Relaxed structures: Al2B4SbAs5

In Al2B4SbAs5, a fraction x of the Al atoms was replaced by In. Every composition used one cell of 12 atoms with 2 of these sites, and the atoms and the lattice relaxed.

Al2B4SbAs5 (Cm), relaxed in PBEsol (VASP):
{"group": "Cm", "cell": {"a": 13.348, "b": 3.531, "c": 9.037, "beta": 105.62}, "sites": [["Al", "2a", 0.0918, 0.5, 0.0456], ["Al", "2a", 0.3282, 0, 0.0219], ["As", "2a", 0.0571, 0, 0.6107], ["As", "2a", 0.2167, 0.5, 0.9055], ["As", "2a", 0.2812, 0.5, 0.5598], ["As", "2a", 0.3913, 0, 0.3141], ["As", "2a", 0.4354, 0, 0.8437], ["B", "2a", 0.1528, 0.5, 0.6665], ["B", "2a", 0.2718, 0, 0.4274], ["B", "2a", 0.4309, 0.5, 0.7163], ["B", "2a", 0.4815, 0.5, 0.3783], ["Sb", "2a", 0.1112, 0, 0.2602]]}

AlInB4SbAs5 (Cm), relaxed in r2SCAN (VASP):
{"group": "Cm", "cell": {"a": 13.563, "b": 3.577, "c": 9.199, "beta": 105.43}, "sites": [["Al", "2a", 0.0886, 0.5, 0.0437], ["As", "2a", 0.0578, 0, 0.6084], ["As", "2a", 0.2067, 0.5, 0.9], ["As", "2a", 0.2805, 0.5, 0.5602], ["As", "2a", 0.3951, 0, 0.3274], ["As", "2a", 0.4393, 0, 0.8363], ["B", "2a", 0.1519, 0.5, 0.6657], ["B", "2a", 0.2715, 0, 0.4293], ["B", "2a", 0.431, 0.5, 0.7114], ["B", "2a", 0.4846, 0.5, 0.3817], ["In", "2a", 0.3316, 0, 0.0289], ["Sb", "2a", 0.1114, 0, 0.2572]]}

In2B4SbAs5 (Cm), unstable to distortion according to a learned potential, relaxed in r2SCAN (VASP):
{"group": "Cm", "cell": {"a": 12.633, "b": 3.288, "c": 12.009, "beta": 107.59}, "sites": [["As", "2a", 0.0742, 0.5, 0.212], ["As", "2a", 0.1189, 0.5, 0.6262], ["As", "2a", 0.2306, 0, 0.4477], ["As", "2a", 0.2502, 0, 0.1829], ["As", "2a", 0.4473, 0.5, 0.3982], ["B", "2a", 0.0209, 0, 0.5784], ["B", "2a", 0.0758, 0, 0.3196], ["B", "2a", 0.2425, 0.5, 0.5496], ["B", "2a", 0.3451, 0, 0.3541], ["In", "2a", 0.1629, 0.5, 0.8655], ["In", "2a", 0.3738, 0, 0.0216], ["Sb", "2a", 0.4078, 0.5, 0.6942]]}
